Relaxed structures: C2I4O2Pt2

Hydrostatic pressure was applied to C2I4O2Pt2. The atoms and the lattice relaxed at each pressure.

C2I4O2Pt2 (C2/c), relaxed in HSE06+D3 (VASP):
{"group": "C2/c", "cell": {"a": 10.681, "b": 9.448, "c": 13.081, "beta": 111.64}, "sites": [["C", "8f", 0.1481, 0.4402, 0.4132], ["I", "8f", 0.0717, 0.1169, 0.9299], ["I", "8f", 0.2424, 0.2128, 0.2805], ["O", "8f", 0.039, 0.4538, 0.4053], ["Pt", "8f", 0.1756, 0.0822, 0.5773]]}

C2I4O2Pt2 (C2/c), relaxed in r2SCAN+rVV10 (our DFT code):
{"group": "C2/c", "cell": {"a": 10.647, "b": 8.834, "c": 12.906, "beta": 111.9}, "sites": [["C", "8f", 0.1461, 0.433, 0.4143], ["I", "8f", 0.0706, 0.1236, 0.9253], ["I", "8f", 0.2389, 0.1929, 0.2739], ["O", "8f", 0.0366, 0.4456, 0.4064], ["Pt", "8f", 0.1782, 0.0884, 0.5782]]}

C2I4O2Pt2 (C2/c), relaxed in LDA (SIESTA) (doubtful: it relaxed to a cell whose proportions differ from the given one's by over 8%):
{"group": "C2/c", "cell": {"a": 10.069, "b": 8.128, "c": 12.44, "beta": 110.49}, "sites": [["C", "8f", 0.1284, 0.4101, 0.4171], ["I", "8f", 0.0742, 0.1264, 0.917], ["I", "8f", 0.2403, 0.1665, 0.2623], ["O", "8f", 0.0089, 0.4242, 0.405], ["Pt", "8f", 0.1856, 0.1029, 0.5768]]}

C2I4O2Pt2 (C2/c), relaxed in optB88-vdW (CP2K):
{"group": "C2/c", "cell": {"a": 10.583, "b": 8.855, "c": 13.23, "beta": 111.38}, "sites": [["C", "8f", 0.1396, 0.4274, 0.4124], ["I", "8f", 0.0741, 0.1216, 0.9235], ["I", "8f", 0.2401, 0.1895, 0.2699], ["O", "8f", 0.0284, 0.438, 0.406], ["Pt", "8f", 0.181, 0.09, 0.5807]]}

C2I4O2Pt2 (C2/c), at 2 GPa, relaxed in HSE06+D3 (VASP):
{"group": "C2/c", "cell": {"a": 10.113, "b": 8.797, "c": 12.393, "beta": 110.69}, "sites": [["C", "8f", 0.1308, 0.4344, 0.9097], ["I", "8f", 0.0754, 0.1263, 0.4253], ["I", "8f", 0.2344, 0.1923, 0.7725], ["O", "8f", 0.0148, 0.446, 0.8988], ["Pt", "8f", 0.1827, 0.0872, 0.0794]]}

C2I4O2Pt2 (C2/c), at 2 GPa, relaxed in r2SCAN+rVV10 (our DFT code):
{"group": "C2/c", "cell": {"a": 10.17, "b": 8.484, "c": 12.381, "beta": 110.86}, "sites": [["C", "8f", 0.1314, 0.43, 0.4129], ["I", "8f", 0.0733, 0.1329, 0.9233], ["I", "8f", 0.232, 0.1811, 0.27], ["O", "8f", 0.0156, 0.4409, 0.4009], ["Pt", "8f", 0.1841, 0.0917, 0.5774]]}

C2I4O2Pt2 (C2/c), at 2 GPa, relaxed in optB88-vdW (CP2K):
{"group": "C2/c", "cell": {"a": 10.197, "b": 8.487, "c": 12.657, "beta": 110.39}, "sites": [["C", "8f", 0.1279, 0.4245, 0.4124], ["I", "8f", 0.0755, 0.1319, 0.9211], ["I", "8f", 0.2336, 0.1762, 0.2663], ["O", "8f", 0.0113, 0.4356, 0.4015], ["Pt", "8f", 0.1856, 0.0946, 0.5789]]}

C2I4O2Pt2 (C2/c), at 4 GPa, relaxed in HSE06+D3 (VASP):
{"group": "C2/c", "cell": {"a": 9.871, "b": 8.525, "c": 12.011, "beta": 110.01}, "sites": [["C", "8f", 0.1234, 0.433, 0.9095], ["I", "8f", 0.0759, 0.1331, 0.4232], ["I", "8f", 0.2294, 0.184, 0.7699], ["O", "8f", 0.0039, 0.4439, 0.8957], ["Pt", "8f", 0.1856, 0.0895, 0.0782]]}

C2I4O2Pt2 (C2/c), at 4 GPa, relaxed in r2SCAN+rVV10 (our DFT code):
{"group": "C2/c", "cell": {"a": 9.932, "b": 8.298, "c": 12.046, "beta": 110.15}, "sites": [["C", "8f", 0.1239, 0.4293, 0.9125], ["I", "8f", 0.074, 0.139, 0.422], ["I", "8f", 0.2275, 0.1754, 0.7676], ["O", "8f", 0.0048, 0.4401, 0.8973], ["Pt", "8f", 0.1869, 0.0937, 0.0759]]}

C2I4O2Pt2 (C2/c), at 4 GPa, relaxed in optB88-vdW (CP2K):
{"group": "C2/c", "cell": {"a": 9.957, "b": 8.307, "c": 12.268, "beta": 109.6}, "sites": [["C", "8f", 0.1199, 0.4245, 0.9121], ["I", "8f", 0.0758, 0.1389, 0.4199], ["I", "8f", 0.228, 0.1706, 0.7638], ["O", "8f", 0.0003, 0.437, 0.6033], ["Pt", "8f", 0.1886, 0.0975, 0.0764]]}

C2I4O2Pt2 (C2/c), at 6 GPa, relaxed in HSE06+D3 (VASP):
{"group": "C2/c", "cell": {"a": 9.703, "b": 8.343, "c": 11.738, "beta": 109.4}, "sites": [["C", "8f", 0.1184, 0.4323, 0.9096], ["I", "8f", 0.0763, 0.1382, 0.4217], ["I", "8f", 0.2258, 0.1792, 0.7678], ["O", "8f", 0.0035, 0.4431, 0.6069], ["Pt", "8f", 0.1873, 0.0914, 0.0766]]}

C2I4O2Pt2 (C2/c), at 6 GPa, relaxed in rVV10 (our DFT code):
{"group": "C2/c", "cell": {"a": 9.681, "b": 8.279, "c": 11.893, "beta": 108.54}, "sites": [["C", "8f", 0.1111, 0.4305, 0.911], ["I", "8f", 0.0762, 0.1447, 0.4197], ["I", "8f", 0.2215, 0.1717, 0.7635], ["O", "8f", 0.0124, 0.4409, 0.6075], ["Pt", "8f", 0.1926, 0.0951, 0.0747]]}

C2I4O2Pt2 (C2/c), at 6 GPa, relaxed in r2SCAN+D3(BJ) (our DFT code):
{"group": "C2/c", "cell": {"a": 9.776, "b": 8.181, "c": 11.816, "beta": 109.57}, "sites": [["C", "8f", 0.1193, 0.4294, 0.912], ["I", "8f", 0.0745, 0.1427, 0.421], ["I", "8f", 0.2248, 0.1726, 0.7659], ["O", "8f", 0.002, 0.4402, 0.6056], ["Pt", "8f", 0.1885, 0.0948, 0.0748]]}

C2I4O2Pt2 (C2/c), at 6 GPa, relaxed in r2SCAN+rVV10 (our DFT code):
{"group": "C2/c", "cell": {"a": 9.769, "b": 8.161, "c": 11.79, "beta": 109.55}, "sites": [["C", "8f", 0.1188, 0.4295, 0.9121], ["I", "8f", 0.0743, 0.1437, 0.421], ["I", "8f", 0.2238, 0.1719, 0.7656], ["O", "8f", 0.0026, 0.4408, 0.606], ["Pt", "8f", 0.1886, 0.0954, 0.0743]]}

C2I4O2Pt2 (C2/c), at 6 GPa, relaxed in optB88-vdW (CP2K):
{"group": "C2/c", "cell": {"a": 9.812, "b": 8.124, "c": 12.059, "beta": 109.15}, "sites": [["C", "8f", 0.1159, 0.4201, 0.9133], ["I", "8f", 0.0763, 0.143, 0.4185], ["I", "8f", 0.2266, 0.1644, 0.7619], ["O", "8f", 0.0065, 0.4317, 0.6044], ["Pt", "8f", 0.1897, 0.1012, 0.0743]]}
